Relaxed structures: Mo4SSeTe6

Biaxial strain was applied to Mo4SSeTe6 in the (10-10) plane. Positive strain is tensile. The atoms and the rest of the lattice relaxed, so that the only stress is the imposed one.

Mo4SSeTe6 (P3m1), +1% biaxial strain in the (10-10) plane, relaxed in rev-vdW-DF2 (VASP):
{"group": "Cm", "cell": {"a": 5.969, "b": 3.492, "c": 27.722, "beta": 90.0}, "sites": [["Mo", "2a", 0.1669, 0.5, 0.6279], ["Mo", "2a", 0.1672, 0.5, 0.1334], ["Mo", "2a", 0.4995, 0.5, 0.872], ["Mo", "2a", 0.4998, 0.5, 0.369], ["S", "2a", 0.0014, 0, 0.1855], ["Se", "2a", 0.1652, 0.5, 0.8138], ["Te", "2a", 0.0013, 0, 0.5614], ["Te", "2a", 0.0013, 0, 0.6943], ["Te", "2a", 0.0014, 0, 0.0661], ["Te", "2a", 0.1652, 0.5, 0.9388], ["Te", "2a", 0.1654, 0.5, 0.3025], ["Te", "2a", 0.1654, 0.5, 0.4354]]}

Mo4SSeTe6 (P3m1), +2% biaxial strain in the (10-10) plane, relaxed in rev-vdW-DF2 (VASP):
{"group": "Cm", "cell": {"a": 5.95, "b": 3.526, "c": 27.996, "beta": 90.01}, "sites": [["Mo", "2a", 0.0005, 0, 0.631], ["Mo", "2a", 0.0005, 0, 0.1281], ["Mo", "2a", 0.3324, 0, 0.8665], ["Mo", "2a", 0.3332, 0, 0.3722], ["S", "2a", 0.4973, 0.5, 0.815], ["Se", "2a", 0.3358, 0, 0.1856], ["Te", "2a", 0.3358, 0, 0.0621], ["Te", "2a", 0.3359, 0, 0.5653], ["Te", "2a", 0.336, 0, 0.6967], ["Te", "2a", 0.4973, 0.5, 0.9331], ["Te", "2a", 0.4976, 0.5, 0.3065], ["Te", "2a", 0.4977, 0.5, 0.4379]]}

Mo4SSeTe6 (P3m1), +3% biaxial strain in the (10-10) plane, relaxed in rev-vdW-DF2 (VASP):
{"group": "Cm", "cell": {"a": 5.932, "b": 3.561, "c": 28.271, "beta": 90.02}, "sites": [["Mo", "2a", 0, 0, 0.631], ["Mo", "2a", 0.0009, 0, 0.1283], ["Mo", "2a", 0.3325, 0, 0.8664], ["Mo", "2a", 0.333, 0, 0.3722], ["S", "2a", 0.4965, 0.5, 0.8155], ["Se", "2a", 0.3372, 0, 0.185], ["Te", "2a", 0.3366, 0, 0.5661], ["Te", "2a", 0.3367, 0, 0.6959], ["Te", "2a", 0.3371, 0, 0.063], ["Te", "2a", 0.4963, 0.5, 0.3073], ["Te", "2a", 0.4965, 0.5, 0.4371], ["Te", "2a", 0.4965, 0.5, 0.9322]]}

Mo4SSeTe6 (P3m1), +3% biaxial strain in the (10-10) plane, other dimensions held, relaxed in rev-vdW-DF2 (VASP):
{"group": "Cm", "cell": {"a": 5.988, "b": 3.561, "c": 28.271, "beta": 90.0}, "sites": [["Mo", "2a", 0.0007, 0, 0.3689], ["Mo", "2a", 0.0011, 0, 0.8718], ["Mo", "2a", 0.332, 0, 0.1336], ["Mo", "2a", 0.3327, 0, 0.6279], ["S", "2a", 0.4968, 0.5, 0.1843], ["Se", "2a", 0.3366, 0, 0.8152], ["Te", "2a", 0.3365, 0, 0.4336], ["Te", "2a", 0.3365, 0, 0.3042], ["Te", "2a", 0.3367, 0, 0.9369], ["Te", "2a", 0.4967, 0.5, 0.068], ["Te", "2a", 0.4969, 0.5, 0.6925], ["Te", "2a", 0.4969, 0.5, 0.5631]]}
